Trigonal TaMoS3Se from first principles

The starting structure is that of MoS2 (P6_3/mmc), with 1/4 of the S replaced by Se and 1/2 of the Mo replaced by Ta in one ordered arrangement.

How was it computed?
VASP relaxed the cell in PBE+D3(BJ), with PBE PAW potentials (S, Se, Mo_sv, Ta_pv), a 450 eV cutoff, Gaussian smearing of 0.1 eV.

Computing times, on virtual CPUs of a shared server
Method | k-points | One run
PBE+D3(BJ) (VASP) | 12×12×2 | 6.4 min on 2 CPUs
One run is the wall time to compute the 12-atom cell from scratch, at fixed geometry with those k-points, plus any analysis of its bands, orbitals and charges, which differs between methods.

The density of states is a broadened average over interpolated bands, and can be 20% or more from the value at the Fermi level itself. The formation energy's elemental references include the S8 molecule. The k-mesh alone can make changes of about 3% in the density of states, so its trend here is hardly resolved.

Where are the atoms?
data_TaMoS3Se
_symmetry_space_group_name_H-M 'P-3m1'
_symmetry_Int_Tables_number 164
_cell_length_a 3.258
_cell_length_b 3.258
_cell_length_c 24.34
_cell_angle_alpha 90
_cell_angle_beta 90
_cell_angle_gamma 120
loop_
_atom_site_label
_atom_site_fract_x
_atom_site_fract_y
_atom_site_fract_z
S1 0.6667 0.3333 0.0596
S2 0.6667 0.3333 0.1853
S3 0.3333 0.6667 0.4424
Se1 0.3333 0.6667 0.3061
Mo1 0.3333 0.6667 0.1224
Ta1 0.6667 0.3333 0.3786

What does the calculation predict?
Property | PBE+D3(BJ)
Formation energy (eV/atom) | −0.962
Volume per atom (Å³) | 18.65
Density of states within 0.4 eV of E_F (states/eV per atom) | 0.33

It has no band gap in PBE+D3(BJ), and the states at the Fermi level are mainly Ta d.